Relaxed structures: BaZrWN4

One point defect at a time was put into BaZrWN4: N vacancy (site 2 of 3); Zr vacancy; W-on-Zr antisite. The perfect cell has 28 atoms. Its lattice was held, and the atoms relaxed.

BaZrWN4 (P21/m), relaxed in PBEsol:
{"group": "P2_1/m", "cell": {"a": 5.752, "b": 5.821, "c": 7.324, "beta": 108.35}, "sites": [["Ba", "2e", 0.2248, 0.75, 0.4384], ["N", "2e", 0.0032, 0.75, 0.0798], ["N", "2e", 0.0232, 0.25, 0.3085], ["N", "4f", 0.4565, 0.0108, 0.1777], ["W", "2e", 0.2246, 0.25, 0.1534], ["Zr", "2e", 0.3192, 0.75, 0.9628]]}

BaZrWN4 (P21/m), relaxed in r2SCAN:
{"group": "P2_1/m", "cell": {"a": 5.773, "b": 5.906, "c": 7.399, "beta": 108.7}, "sites": [["Ba", "2e", 0.2194, 0.75, 0.4386], ["N", "2e", 0.0012, 0.75, 0.0771], ["N", "2e", 0.0269, 0.25, 0.3066], ["N", "4f", 0.4557, 0.0123, 0.1769], ["W", "2e", 0.227, 0.25, 0.1536], ["Zr", "2e", 0.3191, 0.75, 0.967]]}

A neutral N vacancy (site 2 of 3) in BaZrWN4 (P21/m), 28-atom cell, spin-polarized, relaxed in HSE06:
27
Lattice="3.4778 0 6.9932 -5.7695 5.9066 0.0041 -5.7695 -5.9066 0.0041" pbc="T T T"
Zr -1.9 -1.507 0.244
Zr -7.669 -1.447 0.248
N -5.747 -4.43 0.368
N -6.005 1.477 0.563
W -4.816 -1.49 1.066
W -4.816 4.443 1.066
N -3.471 -2.827 1.294
N -9.241 -0.126 1.298
N -3.602 -0.062 1.253
N -3.602 3.016 1.253
N -6.335 -1.502 2.129
N -0.566 -1.451 2.125
Ba -5.532 -4.43 3.014
Ba -5.696 1.477 3.093
Ba -2.609 -1.374 3.904
Ba -2.609 4.327 3.904
N -1.722 1.477 4.876
N -4.47 0.045 5.726
N -4.47 2.908 5.726
N -4.53 -3.038 5.811
N 1.239 0.084 5.807
W -3.336 -4.43 5.871
W -3.244 1.477 5.918
N -2.096 -1.498 6.443
N -2.096 4.452 6.443
Zr -0.396 1.477 6.793
Zr -6.034 1.477 6.937

A neutral N vacancy (site 2 of 3) in BaZrWN4 (P21/m), 28-atom cell, spin-polarized, relaxed in PBEsol:
27
Lattice="3.4595 0 6.9457 -5.7523 5.8207 0.0105 -5.7523 -5.8207 0.0105" pbc="T T T"
Zr -1.902 -1.463 0.257
Zr -7.654 -1.447 0.267
N -5.771 -4.366 0.416
N -5.954 1.455 0.58
W -4.8 -1.479 1.065
W -4.8 4.389 1.065
N -3.553 -0.06 1.235
N -3.553 2.97 1.235
N -3.453 -2.815 1.348
N -9.205 -0.095 1.359
N -6.312 -1.457 2.148
N -0.56 -1.453 2.137
Ba -5.487 -4.366 3.03
Ba -5.664 1.455 3.07
Ba -2.63 -1.341 3.866
Ba -2.63 4.251 3.866
N -1.744 1.455 4.812
N -4.531 -2.977 5.715
N -4.507 0.037 5.712
N 1.221 0.066 5.705
N -4.507 2.873 5.712
W -3.32 -4.366 5.846
W -3.25 1.455 5.892
N -2.099 -1.546 6.376
N -2.099 4.456 6.376
Zr -0.385 1.455 6.709
Zr -6.012 1.455 6.911

A neutral N vacancy (site 2 of 3) in BaZrWN4 (P21/m), 28-atom cell, spin-polarized, relaxed in r2SCAN:
27
Lattice="3.4424 0 6.9872 -5.7726 5.9057 0.0348 -5.7726 -5.9057 0.0348" pbc="T T T"
Zr -1.896 -1.5 0.244
Zr -7.668 -1.453 0.278
N -5.778 -4.429 0.405
N -6.009 1.476 0.596
W -4.804 -1.486 1.106
W -4.804 4.438 1.106
N -3.466 -2.834 1.333
N -3.577 -0.057 1.278
N -3.577 3.01 1.278
N -9.239 -0.119 1.368
N -0.548 -1.458 2.148
N -6.321 -1.495 2.183
Ba -5.568 -4.429 3.059
Ba -5.742 1.476 3.142
Ba -2.618 -1.365 3.918
Ba -2.618 4.318 3.918
N -1.784 1.476 4.88
N -4.578 -3.027 5.815
N -4.53 0.041 5.753
N 1.195 0.074 5.78
N -4.53 2.912 5.753
W -3.384 -4.429 5.887
W -3.3 1.476 5.942
N -2.127 -1.505 6.469
N -2.127 4.458 6.469
Zr -0.436 1.476 6.809
Zr -6.087 1.476 6.99

A neutral Zr vacancy in BaZrWN4 (P21/m), 28-atom cell, spin-polarized, relaxed in HSE06:
27
Lattice="3.4778 0 6.9932 -5.7695 5.9066 0.0041 -5.7695 -5.9066 0.0041" pbc="T T T"
Zr -1.961 -1.658 0.225
Zr -7.73 -1.295 0.229
N -5.268 1.477 0.393
N -5.999 -4.43 0.513
N -3.744 -2.759 0.789
N -9.513 -0.194 0.793
W -4.85 -1.267 1.123
W -4.85 4.22 1.123
N -3.627 -0.302 1.969
N -3.627 3.256 1.969
N -6.383 -1.59 2.082
N -0.614 -1.363 2.078
Ba -5.597 -4.43 2.988
Ba -5.171 1.477 3.193
Ba -2.424 -1.461 4.076
Ba -2.424 4.414 4.076
N -2.079 1.477 4.278
N -7.653 1.477 4.88
N -4.534 0.321 5.62
N -4.534 2.632 5.62
N -4.298 -2.755 5.797
N 1.472 -0.199 5.793
W -2.905 1.477 5.821
W -3.395 -4.43 5.983
Zr -6.244 1.477 6.543
N -2.269 -0.362 6.664
N -2.269 3.316 6.664

A neutral Zr vacancy in BaZrWN4 (P21/m), 28-atom cell, spin-polarized, relaxed in r2SCAN:
27
Lattice="3.4424 0 6.9872 -5.7726 5.9057 0.0348 -5.7726 -5.9057 0.0348" pbc="T T T"
Zr -1.967 -1.636 0.236
Zr -7.739 -1.317 0.271
N -5.346 1.476 0.509
N -6.033 -4.429 0.56
N -3.754 -2.759 0.852
N -9.526 -0.194 0.887
W -4.842 -1.241 1.132
W -4.842 4.194 1.132
N -3.57 -0.247 1.909
N -3.57 3.199 1.909
N -6.356 -1.533 2.145
N -0.584 -1.42 2.11
Ba -5.624 -4.429 3.05
Ba -5.189 1.476 3.238
Ba -2.446 -1.468 4.078
Ba -2.446 4.421 4.078
N -2.119 1.476 4.319
N -7.692 1.476 4.94
N -4.577 0.313 5.688
N -4.577 2.64 5.688
N -4.36 -2.759 5.795
N 1.413 -0.194 5.76
W -2.941 1.476 5.882
W -3.449 -4.429 6.003
N -2.31 -0.429 6.63
Zr -6.285 1.476 6.615
N -2.31 3.381 6.63

A neutral W-on-Zr antisite in BaZrWN4 (P21/m), 28-atom cell, relaxed in HSE06:
28
Lattice="3.4778 0 6.9932 -5.7695 5.9066 0.0041 -5.7695 -5.9066 0.0041" pbc="T T T"
Zr -7.734 -1.498 0.241
Zr -1.965 -1.455 0.237
N -5.931 -4.43 0.626
N -5.795 1.477 0.626
W -4.88 -1.467 1.02
N -3.61 -0.039 0.988
N -3.61 2.993 0.988
W -4.88 4.42 1.02
N -3.567 -2.822 1.245
N -9.337 -0.131 1.249
N -0.607 -1.527 2.11
N -6.377 -1.426 2.114
Ba -5.441 1.477 3.098
Ba -5.431 -4.43 3.208
Ba -2.561 -1.553 3.939
Ba -2.561 4.506 3.939
N -7.479 1.477 4.935
N -1.612 1.477 4.886
N -4.543 -3.072 5.755
N -4.43 0.104 5.83
N 1.226 0.118 5.751
N -4.43 2.849 5.83
W -3.237 -4.43 6.01
W -3.135 1.477 5.996
N -2.187 -1.592 6.432
N -2.187 4.546 6.432
W -0.437 1.477 6.711
Zr -6.119 1.477 6.805

A neutral W-on-Zr antisite in BaZrWN4 (P21/m), 28-atom cell, relaxed in PBEsol:
28
Lattice="3.4595 0 6.9457 -5.7523 5.8207 0.0105 -5.7523 -5.8207 0.0105" pbc="T T T"
Zr -7.719 -1.478 0.273
Zr -1.967 -1.432 0.262
N -5.743 1.455 0.606
N -5.902 -4.366 0.654
W -4.867 -1.458 1.024
N -3.59 -0.03 1.002
N -3.59 2.94 1.002
W -4.867 4.368 1.024
N -3.53 -2.796 1.279
N -9.282 -0.114 1.289
N -0.613 -1.517 2.119
N -6.366 -1.394 2.129
Ba -5.432 1.455 3.081
Ba -5.377 -4.366 3.189
Ba -2.572 -1.528 3.906
Ba -2.572 4.439 3.906
N -7.466 1.455 4.874
N -1.57 1.455 4.867
N -4.591 -3.044 5.727
N 1.161 0.134 5.716
N -4.446 0.082 5.771
N -4.446 2.828 5.771
W -3.148 1.455 5.94
W -3.22 -4.366 5.973
N -2.203 -1.631 6.379
N -2.203 4.542 6.379
W -0.421 1.455 6.628
Zr -6.091 1.455 6.764

A neutral W-on-Zr antisite in BaZrWN4 (P21/m), 28-atom cell, relaxed in r2SCAN:
28
Lattice="3.4424 0 6.9872 -5.7726 5.9057 0.0348 -5.7726 -5.9057 0.0348" pbc="T T T"
Zr -1.963 -1.452 0.244
Zr -7.736 -1.5 0.279
N -5.794 1.476 0.647
N -5.936 -4.429 0.652
N -3.603 -0.032 1.023
N -3.603 2.985 1.023
W -4.872 -1.47 1.057
W -4.872 4.423 1.057
N -3.554 -2.828 1.284
N -9.326 -0.124 1.319
N -0.596 -1.523 2.129
N -6.369 -1.43 2.163
Ba -5.479 1.476 3.141
Ba -5.456 -4.429 3.232
Ba -2.571 -1.544 3.95
Ba -2.571 4.497 3.95
N -1.639 1.476 4.917
N -7.539 1.476 4.959
N -4.609 -3.075 5.788
N -4.482 0.096 5.847
N 1.164 0.123 5.753
N -4.482 2.857 5.847
W -3.282 -4.429 6.025
W -3.191 1.476 6.012
N -2.221 -1.608 6.457
N -2.221 4.56 6.457
W -0.476 1.476 6.726
Zr -6.161 1.476 6.858
